Relaxed structures: MgIrRhAl

In MgIrRhAl, every Rh atom was replaced by Cu or Ag. Each began in the structure of MgIrRhAl, and the atoms and the lattice relaxed within its symmetry.

MgIrRhAl (F-43m), relaxed in rev-vdW-DF2 (VASP):
{"group": "F-43m", "cell": {"a": 6.071}, "sites": [["Al", "4b", 0, 0, 0.5], ["Ir", "4d", 0.25, 0.25, 0.75], ["Mg", "4a", 0, 0, 0], ["Rh", "4c", 0.25, 0.25, 0.25]]}

MgIrRhAl (F-43m), relaxed in MS1 (VASP):
{"group": "F-43m", "cell": {"a": 6.043}, "sites": [["Al", "4b", 0, 0, 0.5], ["Ir", "4d", 0.25, 0.25, 0.75], ["Mg", "4a", 0, 0, 0], ["Rh", "4c", 0.25, 0.25, 0.25]]}

MgIrRhAl (F-43m), relaxed in MS2 (GPAW):
{"group": "F-43m", "cell": {"a": 6.052}, "sites": [["Al", "4b", 0, 0, 0.5], ["Ir", "4d", 0.25, 0.25, 0.75], ["Mg", "4a", 0, 0, 0], ["Rh", "4c", 0.25, 0.25, 0.25]]}

MgIrRhAl (F-43m), relaxed in HSE06 (our DFT code):
{"group": "F-43m", "cell": {"a": 6.034}, "sites": [["Al", "4b", 0, 0, 0.5], ["Ir", "4d", 0.25, 0.25, 0.75], ["Mg", "4a", 0, 0, 0], ["Rh", "4c", 0.25, 0.25, 0.25]]}

MgIrCuAl (F-43m), relaxed in rev-vdW-DF2 (VASP):
{"group": "F-43m", "cell": {"a": 6.086}, "sites": [["Al", "4b", 0, 0, 0.5], ["Cu", "4c", 0.25, 0.25, 0.25], ["Ir", "4d", 0.25, 0.25, 0.75], ["Mg", "4a", 0, 0, 0]]}

MgIrCuAl (F-43m), relaxed in MS2 (GPAW):
{"group": "F-43m", "cell": {"a": 6.055}, "sites": [["Al", "4b", 0, 0, 0.5], ["Cu", "4c", 0.25, 0.25, 0.25], ["Ir", "4d", 0.25, 0.25, 0.75], ["Mg", "4a", 0, 0, 0]]}

MgIrCuAl (F-43m), relaxed in HSE06 (our DFT code):
{"group": "F-43m", "cell": {"a": 6.074}, "sites": [["Al", "4b", 0, 0, 0.5], ["Cu", "4c", 0.25, 0.25, 0.25], ["Ir", "4d", 0.25, 0.25, 0.75], ["Mg", "4a", 0, 0, 0]]}

MgIrAgAl (F-43m), relaxed in PBEsol (our DFT code):
{"group": "F-43m", "cell": {"a": 6.219}, "sites": [["Ag", "4c", 0.25, 0.25, 0.25], ["Al", "4b", 0, 0, 0.5], ["Ir", "4d", 0.25, 0.25, 0.75], ["Mg", "4a", 0, 0, 0]]}

MgIrAgAl (F-43m), relaxed in rev-vdW-DF2 (VASP):
{"group": "F-43m", "cell": {"a": 6.254}, "sites": [["Ag", "4c", 0.25, 0.25, 0.25], ["Al", "4b", 0, 0, 0.5], ["Ir", "4d", 0.25, 0.25, 0.75], ["Mg", "4a", 0, 0, 0]]}

MgIrAgAl (F-43m), relaxed in MS1 (VASP):
{"group": "F-43m", "cell": {"a": 6.223}, "sites": [["Ag", "4c", 0.25, 0.25, 0.25], ["Al", "4b", 0, 0, 0.5], ["Ir", "4d", 0.25, 0.25, 0.75], ["Mg", "4a", 0, 0, 0]]}

MgIrAgAl (F-43m), relaxed in MS2 (GPAW):
{"group": "F-43m", "cell": {"a": 6.225}, "sites": [["Ag", "4c", 0.25, 0.25, 0.25], ["Al", "4b", 0, 0, 0.5], ["Ir", "4d", 0.25, 0.25, 0.75], ["Mg", "4a", 0, 0, 0]]}

MgIrAgAl (F-43m), relaxed in HSE06 (our DFT code):
{"group": "F-43m", "cell": {"a": 6.242}, "sites": [["Ag", "4c", 0.25, 0.25, 0.25], ["Al", "4b", 0, 0, 0.5], ["Ir", "4d", 0.25, 0.25, 0.75], ["Mg", "4a", 0, 0, 0]]}

MgIrAgAl (F-43m), held on the lattice of MgIrRhAl, relaxed in r2SCAN (our DFT code):
{"group": "F-43m", "cell": {"a": 6.05}, "sites": [["Ag", "4c", 0.25, 0.25, 0.25], ["Al", "4b", 0, 0, 0.5], ["Ir", "4d", 0.25, 0.25, 0.75], ["Mg", "4a", 0, 0, 0]]}

MgIrAgAl (F-43m), held on the lattice of MgIrRhAl, relaxed in PBEsol (our DFT code):
{"group": "F-43m", "cell": {"a": 6.038}, "sites": [["Ag", "4c", 0.25, 0.25, 0.25], ["Al", "4b", 0, 0, 0.5], ["Ir", "4d", 0.25, 0.25, 0.75], ["Mg", "4a", 0, 0, 0]]}

MgIrAgAl (F-43m), held on the lattice of MgIrRhAl, relaxed in rev-vdW-DF2 (VASP):
{"group": "F-43m", "cell": {"a": 6.071}, "sites": [["Ag", "4c", 0.25, 0.25, 0.25], ["Al", "4b", 0, 0, 0.5], ["Ir", "4d", 0.25, 0.25, 0.75], ["Mg", "4a", 0, 0, 0]]}

MgIrAgAl (F-43m), held on the lattice of MgIrRhAl, relaxed in MS2 (GPAW):
{"group": "F-43m", "cell": {"a": 6.052}, "sites": [["Ag", "4c", 0.25, 0.25, 0.25], ["Al", "4b", 0, 0, 0.5], ["Ir", "4d", 0.25, 0.25, 0.75], ["Mg", "4a", 0, 0, 0]]}

MgIrAgAl (F-43m), held on the lattice of MgIrRhAl, relaxed in HSE06 (our DFT code):
{"group": "F-43m", "cell": {"a": 6.034}, "sites": [["Ag", "4c", 0.25, 0.25, 0.25], ["Al", "4b", 0, 0, 0.5], ["Ir", "4d", 0.25, 0.25, 0.75], ["Mg", "4a", 0, 0, 0]]}
